Relaxed structures: BaNbO3

Biaxial strain was applied to BaNbO3 in the (111) plane. Positive strain is tensile. The atoms and the rest of the lattice relaxed, so that the only stress is the imposed one.

BaNbO3 (Pm-3m), relaxed in LDA (GPAW):
{"group": "Pm-3m", "cell": {"a": 4.036}, "sites": [["Ba", "1a", 0, 0, 0], ["Nb", "1b", 0.5, 0.5, 0.5], ["O", "3c", 0, 0.5, 0.5]]}

BaNbO3 (Pm-3m), -0.5% biaxial strain in the (111) plane, relaxed in r2SCAN (VASP):
{"group": "R-3m", "cell": {"a": 5.769, "c": 7.132}, "sites": [["Ba", "3a", 0, 0, 0], ["Nb", "3b", 0, 0, 0.5], ["O", "9e", 0, 0.5, 0]]}

BaNbO3 (Pm-3m), -0.5% biaxial strain in the (111) plane, relaxed in PBEsol (Quantum ESPRESSO):
{"group": "R-3m", "cell": {"a": 5.74, "c": 7.099}, "sites": [["Ba", "3a", 0, 0, 0], ["Nb", "3b", 0, 0, 0.5], ["O", "9e", 0, 0.5, 0]]}

BaNbO3 (Pm-3m), -0.5% biaxial strain in the (111) plane, relaxed in SCAN+rVV10 (VASP):
{"group": "R-3m", "cell": {"a": 5.752, "c": 7.111}, "sites": [["Ba", "3a", 0, 0, 0], ["Nb", "3b", 0, 0, 0.5], ["O", "9e", 0, 0.5, 0]]}

BaNbO3 (Pm-3m), +0.5% biaxial strain in the (111) plane, relaxed in r2SCAN (VASP):
{"group": "R-3m", "cell": {"a": 5.827, "c": 7.07}, "sites": [["Ba", "3a", 0, 0, 0], ["Nb", "3b", 0, 0, 0.5], ["O", "9e", 0, 0.5, 0]]}

BaNbO3 (Pm-3m), +0.5% biaxial strain in the (111) plane, relaxed in PBEsol (Quantum ESPRESSO):
{"group": "R-3m", "cell": {"a": 5.798, "c": 7.033}, "sites": [["Ba", "3a", 0, 0, 0], ["Nb", "3b", 0, 0, 0.5], ["O", "9e", 0, 0.5, 0]]}

BaNbO3 (Pm-3m), +0.5% biaxial strain in the (111) plane, relaxed in SCAN+rVV10 (VASP):
{"group": "R-3m", "cell": {"a": 5.809, "c": 7.048}, "sites": [["Ba", "3a", 0, 0, 0], ["Nb", "3b", 0, 0, 0.5], ["O", "9e", 0, 0.5, 0]]}

BaNbO3 (Pm-3m), +1% biaxial strain in the (111) plane, relaxed in r2SCAN (VASP):
{"group": "R-3m", "cell": {"a": 5.856, "c": 7.04}, "sites": [["Ba", "3a", 0, 0, 0], ["Nb", "3b", 0, 0, 0.5], ["O", "9e", 0, 0.5, 0]]}

BaNbO3 (Pm-3m), +1% biaxial strain in the (111) plane, relaxed in PBEsol (Quantum ESPRESSO):
{"group": "R-3m", "cell": {"a": 5.826, "c": 7.002}, "sites": [["Ba", "3a", 0, 0, 0], ["Nb", "3b", 0, 0, 0.5], ["O", "9e", 0, 0.5, 0]]}

BaNbO3 (Pm-3m), +1% biaxial strain in the (111) plane, relaxed in LDA (GPAW):
{"group": "R-3m", "cell": {"a": 5.764, "c": 6.928}, "sites": [["Ba", "3a", 0, 0, 0], ["Nb", "3b", 0, 0, 0.5], ["O", "9e", 0, 0.5, 0]]}

BaNbO3 (Pm-3m), +1% biaxial strain in the (111) plane, relaxed in SCAN+rVV10 (VASP):
{"group": "R-3m", "cell": {"a": 5.838, "c": 7.018}, "sites": [["Ba", "3a", 0, 0, 0], ["Nb", "3b", 0, 0, 0.5], ["O", "9e", 0, 0.5, 0]]}

BaNbO3 (Pm-3m), +1% biaxial strain in the (111) plane, other dimensions held, relaxed in r2SCAN (VASP):
{"group": "R-3m", "cell": {"a": 5.856, "c": 7.101}, "sites": [["Ba", "3a", 0, 0, 0], ["Nb", "3b", 0, 0, 0.5], ["O", "9e", 0, 0.5, 0]]}

BaNbO3 (Pm-3m), +1% biaxial strain in the (111) plane, other dimensions held, relaxed in PBEsol (Quantum ESPRESSO):
{"group": "R-3m", "cell": {"a": 5.826, "c": 7.065}, "sites": [["Ba", "3a", 0, 0, 0], ["Nb", "3b", 0, 0, 0.5], ["O", "9e", 0, 0.5, 0]]}

BaNbO3 (Pm-3m), +1% biaxial strain in the (111) plane, other dimensions held, relaxed in SCAN+rVV10 (VASP):
{"group": "R-3m", "cell": {"a": 5.838, "c": 7.08}, "sites": [["Ba", "3a", 0, 0, 0], ["Nb", "3b", 0, 0, 0.5], ["O", "9e", 0, 0.5, 0]]}
